Relaxed structures: Y2Si2O7

In Y2Si2O7, one Si atom in 6 was replaced by Cu, Zn or Nb. All runs used one cell of 33 atoms, in which the atoms and the lattice relaxed.

Y2Si2O7 (C2/m), relaxed in r2SCAN+D3(BJ):
{"group": "C2/m", "cell": {"a": 6.873, "b": 8.957, "c": 4.72, "beta": 101.71}, "sites": [["O", "2c", 0, 0, 0.5], ["O", "4i", 0.12, 0.5, 0.2847], ["O", "8j", 0.2364, 0.1494, 0.2232], ["Si", "4i", 0.2184, 0, 0.4135], ["Y", "4g", 0, 0.3059, 0]]}

Cu substituting for Si in Y2Si2O7 (C2/m), 1 in 6, spin-polarized, relaxed in HSE06:
33
Lattice="-5.923 0 -4.6428 -4.4328 -4.5127 4.6808 -4.4328 4.5127 4.6808" pbc="T T T"
Cu -4.801 0 -2.728
O -6.415 0 -1.975
Si -8.041 0 -1.843
O -3.809 0 -1.245
O -8.383 -1.356 -1.003
O -8.383 1.356 -1.003
Y -6.883 -2.759 -0.023
Y -6.883 2.759 -0.023
O -8.917 -3.045 0.997
O -5.49 -1.339 1.035
O -5.49 1.339 1.035
O -8.917 3.045 0.997
O -9.838 0 1.374
O -2.839 0 1.35
Si -5.823 0 1.908
O -7.408 0 2.292
Si -8.979 0 2.751
O -5.017 0 3.317
O -11.902 0 3.372
O -5.84 -3.171 3.643
O -5.84 3.171 3.643
O -9.264 -1.335 3.652
O -9.264 1.335 3.652
Y -7.878 -2.753 4.732
Y -4.473 -1.717 4.657
Y -4.473 1.717 4.657
Y -7.878 2.753 4.732
O -6.491 -1.332 5.734
O -6.491 1.332 5.734
O -10.787 0 6.011
Si -6.811 0 6.622
O -8.396 0 7.019
Si -9.988 0 7.431

Cu substituting for Si in Y2Si2O7 (C2/m), 1 in 6, spin-polarized, relaxed in PBEsol:
33
Lattice="-5.9211 0 -4.649 -4.4257 -4.4882 4.6797 -4.4257 4.4882 4.6797" pbc="T T T"
Cu -4.81 0 -2.721
O -6.412 0 -1.887
Si -8.055 0 -1.847
O -3.775 0 -1.249
O -8.402 -1.371 -1.019
O -8.402 1.371 -1.019
Y -6.881 -2.732 -0.027
Y -6.881 2.732 -0.027
O -8.896 -3.02 0.988
O -5.466 -1.345 1.032
O -5.466 1.345 1.032
O -8.896 3.02 0.988
O -2.823 0 1.331
O -9.841 0 1.353
Si -5.801 0 1.911
O -7.398 0 2.286
Si -8.98 0 2.739
O -4.99 0 3.326
O -11.876 0 3.374
O -5.846 -3.137 3.632
O -9.267 -1.343 3.642
O -9.267 1.343 3.642
O -5.846 3.137 3.632
Y -7.868 -2.733 4.717
Y -4.466 -1.724 4.663
Y -4.466 1.724 4.663
Y -7.868 2.733 4.717
O -6.47 -1.34 5.73
O -6.47 1.34 5.73
O -10.777 0 5.982
Si -6.792 0 6.623
O -8.383 0 7.02
Si -9.989 0 7.415

Cu substituting for Si in Y2Si2O7 (C2/m), 1 in 6, spin-polarized, relaxed in r2SCAN:
33
Lattice="-5.9506 0 -4.6509 -4.4421 -4.5029 4.6744 -4.4421 4.5029 4.6744" pbc="T T T"
Cu -4.83 0 -2.72
Si -8.081 0 -1.857
O -6.448 0 -1.934
O -3.824 0 -1.246
O -8.432 -1.36 -1.027
O -8.432 1.36 -1.027
Y -6.909 -2.741 -0.034
Y -6.909 2.741 -0.034
O -8.939 -3.036 0.99
O -5.497 -1.339 1.034
O -5.497 1.339 1.034
O -8.939 3.036 0.99
O -2.83 0 1.337
O -9.868 0 1.354
Si -5.838 0 1.907
O -7.43 0 2.275
Si -9.006 0 2.729
O -5.034 0 3.317
O -11.945 0 3.361
O -5.862 -3.16 3.622
O -9.296 -1.336 3.629
O -9.296 1.336 3.629
O -5.862 3.16 3.622
Y -7.898 -2.739 4.716
Y -4.483 -1.727 4.655
Y -4.483 1.727 4.655
Y -7.898 2.739 4.716
O -6.498 -1.333 5.732
O -6.498 1.333 5.732
O -10.811 0 5.985
Si -6.825 0 6.619
O -8.415 0 7.004
Si -10.014 0 7.403

Cu substituting for Si in Y2Si2O7 (C2/m), 1 in 6, spin-polarized, relaxed in r2SCAN+D3(BJ):
33
Lattice="-5.947 0 -4.6449 -4.4307 -4.4835 4.6573 -4.4307 4.4835 4.6573" pbc="T T T"
Cu -4.826 0 -2.713
Si -8.071 0 -1.863
O -6.437 0 -1.917
O -3.815 0 -1.245
O -8.427 -1.36 -1.039
O -8.427 1.36 -1.039
Y -6.899 -2.722 -0.043
Y -6.899 2.722 -0.043
O -8.922 -3.018 0.985
O -5.482 -1.337 1.029
O -5.482 1.337 1.029
O -8.922 3.018 0.985
O -9.854 0 1.335
O -2.815 0 1.323
Si -5.825 0 1.899
O -7.418 0 2.256
Si -8.993 0 2.707
O -11.926 0 3.345
O -5.025 0 3.308
O -5.854 -3.142 3.601
O -9.282 -1.334 3.605
O -9.282 1.334 3.605
O -5.854 3.142 3.601
Y -4.472 -1.726 4.638
Y -4.472 1.726 4.638
Y -7.881 -2.721 4.695
Y -7.881 2.721 4.695
O -6.478 -1.331 5.715
O -6.478 1.331 5.715
O -10.79 0 5.95
Si -6.807 0 6.598
O -8.396 0 6.975
Si -9.995 0 7.367

Zn substituting for Si in Y2Si2O7 (C2/m), 1 in 6, spin-polarized, relaxed in HSE06:
33
Lattice="-5.8283 0 -4.6426 -4.4133 -4.6156 4.746 -4.4133 4.6156 4.746" pbc="T T T"
Zn -4.618 0 -2.999
O -6.524 0 -2.438
Si -8.054 0 -1.808
O -3.988 0 -1.134
O -8.236 -1.359 -0.981
O -8.236 1.359 -0.981
Y -6.85 -2.833 0.064
Y -10.226 -1.737 0.14
Y -10.226 1.737 0.14
Y -6.85 2.833 0.064
O -8.749 -2.929 1.045
O -5.422 -1.334 1.042
O -5.422 1.334 1.042
O -8.749 2.929 1.045
O -2.87 0 1.35
O -9.723 0 1.489
Si -5.729 0 1.951
O -7.289 0 2.415
Si -8.865 0 2.872
O -4.866 0 3.332
O -11.79 0 3.505
O -5.823 -3.268 3.762
O -9.149 -1.327 3.791
O -9.149 1.327 3.791
O -5.823 3.268 3.762
Y -7.809 -2.752 4.825
Y -7.809 2.752 4.825
O -6.463 -1.335 5.85
O -6.463 1.335 5.85
O -10.8 0 6.244
Si -6.772 0 6.744
O -8.361 0 7.152
Si -9.929 0 7.619

Zn substituting for Si in Y2Si2O7 (C2/m), 1 in 6, spin-polarized, relaxed in PBEsol:
33
Lattice="-5.8711 0 -4.6299 -4.4111 -4.5494 4.6891 -4.4111 4.5494 4.6891" pbc="T T T"
Zn -4.652 0 -2.856
O -6.563 0 -2.603
Si -8.013 0 -1.843
O -3.997 0 -1.133
O -8.248 -1.358 -0.982
O -8.248 1.358 -0.982
Y -6.833 -2.78 0.035
Y -6.833 2.78 0.035
Y -10.291 -1.74 0.088
Y -10.291 1.74 0.088
O -8.756 -2.892 1.09
O -5.438 -1.355 1.064
O -5.438 1.355 1.064
O -8.756 2.892 1.09
O -9.778 0 1.407
O -2.981 0 1.372
Si -5.743 0 1.943
O -7.323 0 2.379
Si -8.913 0 2.79
O -4.896 0 3.346
O -11.833 0 3.434
O -5.817 -3.198 3.689
O -9.216 -1.335 3.698
O -9.216 1.335 3.698
O -5.817 3.198 3.689
Y -7.842 -2.759 4.69
Y -7.842 2.759 4.69
O -6.452 -1.345 5.745
O -6.452 1.345 5.745
O -10.775 0 6.08
Si -6.764 0 6.637
O -8.353 0 7.048
Si -9.938 0 7.485

Zn substituting for Si in Y2Si2O7 (C2/m), 1 in 6, spin-polarized, relaxed in r2SCAN:
33
Lattice="-5.8805 0 -4.6192 -4.4321 -4.5726 4.696 -4.4321 4.5726 4.696" pbc="T T T"
Zn -4.622 0 -2.875
O -6.577 0 -2.582
Si -8.032 0 -1.823
O -4.072 0 -1.119
O -8.264 -1.35 -0.972
O -8.264 1.35 -0.972
Y -6.849 -2.795 0.041
Y -6.849 2.795 0.041
Y -10.326 -1.742 0.108
Y -10.326 1.742 0.108
O -8.784 -2.909 1.111
O -5.461 -1.349 1.085
O -5.461 1.349 1.085
O -8.784 2.909 1.111
O -9.793 0 1.432
O -2.94 0 1.368
Si -5.776 0 1.958
O -7.351 0 2.395
Si -8.933 0 2.807
O -11.893 0 3.447
O -4.93 0 3.35
O -5.831 -3.229 3.694
O -9.243 -1.327 3.712
O -9.243 1.327 3.712
O -5.831 3.229 3.694
Y -7.874 -2.778 4.694
Y -7.874 2.778 4.694
O -6.491 -1.339 5.761
O -6.491 1.339 5.761
O -10.826 0 6.114
Si -6.81 0 6.647
O -8.397 0 7.048
Si -9.97 0 7.499

Zn substituting for Si in Y2Si2O7 (C2/m), 1 in 6, spin-polarized, relaxed in r2SCAN+D3(BJ):
33
Lattice="-5.8757 0 -4.611 -4.4173 -4.556 4.6736 -4.4173 4.556 4.6736" pbc="T T T"
Zn -4.62 0 -2.872
O -6.574 0 -2.616
Si -8.018 0 -1.837
O -4.077 0 -1.117
O -8.246 -1.348 -0.986
O -8.246 1.348 -0.986
Y -6.835 -2.78 0.034
Y -6.835 2.78 0.034
Y -10.304 -1.743 0.095
Y -10.304 1.743 0.095
O -8.761 -2.888 1.113
O -5.444 -1.349 1.08
O -5.444 1.349 1.08
O -8.761 2.888 1.113
O -9.772 0 1.41
O -2.942 0 1.355
Si -5.757 0 1.949
O -7.332 0 2.382
Si -8.915 0 2.783
O -4.912 0 3.339
O -11.869 0 3.425
O -5.819 -3.213 3.67
O -9.226 -1.324 3.687
O -9.226 1.324 3.687
O -5.819 3.213 3.67
Y -7.853 -2.761 4.663
Y -7.853 2.761 4.663
O -6.466 -1.339 5.734
O -6.466 1.339 5.734
O -10.8 0 6.075
Si -6.784 0 6.617
O -8.372 0 7.007
Si -9.943 0 7.456

Nb substituting for Si in Y2Si2O7 (C2/m), 1 in 6, spin-polarized, relaxed in HSE06:
33
Lattice="-5.851 0 -4.7211 -4.3867 -4.552 4.769 -4.3867 4.552 4.769" pbc="T T T"
Nb -4.422 0 -2.888
O -6.311 0 -2.291
Si -7.881 0 -1.935
O -8.23 -1.341 -1.071
O -3.852 0 -1.063
O -8.23 1.341 -1.071
Y -6.806 -2.724 -0.093
Y -6.806 2.724 -0.093
O -8.734 -2.864 1.045
O -8.734 2.864 1.045
O -5.467 -1.352 1.086
O -5.467 1.352 1.086
O -9.743 0 1.448
O -2.872 0 1.404
Si -5.763 0 1.962
O -7.328 0 2.386
Si -8.886 0 2.834
O -4.953 0 3.375
O -11.896 0 3.468
O -5.741 -3.205 3.741
O -5.741 3.205 3.741
O -9.168 -1.333 3.755
O -9.168 1.333 3.755
Y -4.406 -1.687 4.736
Y -4.406 1.687 4.736
Y -7.79 -2.802 4.895
Y -7.79 2.802 4.895
O -6.41 -1.335 5.862
O -6.41 1.335 5.862
O -10.931 0 6.267
Si -6.775 0 6.731
O -8.406 0 6.982
Si -9.93 0 7.607

Nb substituting for Si in Y2Si2O7 (C2/m), 1 in 6, spin-polarized, relaxed in PBEsol:
33
Lattice="-5.8548 0 -4.7308 -4.3749 -4.5259 4.7606 -4.3749 4.5259 4.7606" pbc="T T T"
Nb -4.42 0 -2.896
O -6.305 0 -2.305
Si -7.889 0 -1.954
O -8.234 -1.35 -1.087
O -3.859 0 -1.076
O -8.234 1.35 -1.087
Y -6.802 -2.711 -0.096
Y -6.802 2.711 -0.096
O -8.717 -2.827 1.049
O -8.717 2.827 1.049
O -5.446 -1.361 1.076
O -5.446 1.361 1.076
O -9.746 0 1.42
O -2.878 0 1.384
Si -5.74 0 1.954
O -7.315 0 2.368
Si -8.883 0 2.81
O -4.927 0 3.376
O -11.87 0 3.456
O -5.748 -3.171 3.732
O -9.163 -1.338 3.739
O -9.163 1.338 3.739
O -5.748 3.171 3.732
Y -4.394 -1.688 4.73
Y -4.394 1.688 4.73
Y -7.777 -2.771 4.872
Y -7.777 2.771 4.872
O -6.381 -1.342 5.848
O -6.381 1.342 5.848
O -10.917 0 6.239
Si -6.745 0 6.72
O -8.386 0 6.961
Si -9.917 0 7.588

Nb substituting for Si in Y2Si2O7 (C2/m), 1 in 6, spin-polarized, relaxed in r2SCAN:
33
Lattice="-5.8805 0 -4.7259 -4.3971 -4.5425 4.7593 -4.3971 4.5425 4.7593" pbc="T T T"
Nb -4.445 0 -2.894
O -6.339 0 -2.272
Si -7.92 0 -1.948
O -8.278 -1.343 -1.089
O -3.885 0 -1.064
O -8.278 1.343 -1.089
Y -6.828 -2.709 -0.106
Y -6.828 2.709 -0.106
O -8.752 -2.839 1.051
O -5.478 -1.353 1.085
O -5.478 1.353 1.085
O -8.752 2.839 1.051
O -9.779 0 1.43
O -2.869 0 1.389
Si -5.782 0 1.958
O -7.354 0 2.367
Si -8.915 0 2.81
O -4.973 0 3.372
O -11.951 0 3.459
O -5.768 -3.196 3.719
O -9.201 -1.331 3.733
O -9.201 1.331 3.733
O -5.768 3.196 3.719
Y -4.417 -1.694 4.728
Y -4.417 1.694 4.728
Y -7.813 -2.783 4.878
Y -7.813 2.783 4.878
O -6.417 -1.336 5.859
O -6.417 1.336 5.859
O -10.958 0 6.234
Si -6.792 0 6.723
O -8.429 0 6.954
Si -9.958 0 7.573

Nb substituting for Si in Y2Si2O7 (C2/m), 1 in 6, spin-polarized, relaxed in r2SCAN+D3(BJ):
33
Lattice="-5.8766 0 -4.7165 -4.3889 -4.5185 4.7433 -4.3889 4.5185 4.7433" pbc="T T T"
Nb -4.444 0 -2.887
O -6.329 0 -2.228
Si -7.917 0 -1.946
O -8.284 -1.344 -1.098
O -3.891 0 -1.061
O -8.284 1.344 -1.098
Y -6.816 -2.683 -0.116
Y -6.816 2.683 -0.116
O -8.729 -2.815 1.053
O -5.462 -1.352 1.085
O -5.462 1.352 1.085
O -8.729 2.815 1.053
O -9.77 0 1.416
O -2.849 0 1.372
Si -5.77 0 1.954
O -7.343 0 2.349
Si -8.903 0 2.79
O -4.967 0 3.367
O -11.945 0 3.455
O -5.767 -3.174 3.693
O -9.188 -1.328 3.713
O -9.188 1.328 3.713
O -5.767 3.174 3.693
Y -4.41 -1.695 4.714
Y -4.41 1.695 4.714
Y -7.799 -2.761 4.857
Y -7.799 2.761 4.857
O -6.398 -1.334 5.846
O -6.398 1.334 5.846
O -10.944 0 6.195
Si -6.779 0 6.706
O -8.417 0 6.917
Si -9.947 0 7.532
